Relaxed structures: Hf4ZrO10

In Hf4ZrO10, every Zr atom was replaced by Ti or Sn. Each began in the structure of Hf4ZrO10, and the atoms and the lattice relaxed within its symmetry.

Hf4TiO10 (C2/m), held on the lattice of Hf4ZrO10, relaxed in PBEsol (VASP):
{"group": "C2/m", "cell": {"a": 11.795, "b": 3.557, "c": 8.711, "beta": 119.5}, "sites": [["Hf", "4i", 0.099, 0, 0.3938], ["Hf", "4i", 0.2017, 0.5, 0.8022], ["O", "4i", 0.0039, 0.5, 0.244], ["O", "4i", 0.0975, 0, 0.1431], ["O", "4i", 0.0986, 0, 0.6534], ["O", "4i", 0.1954, 0.5, 0.0482], ["O", "4i", 0.1999, 0.5, 0.5523], ["Ti", "2b", 0, 0.5, 0]]}
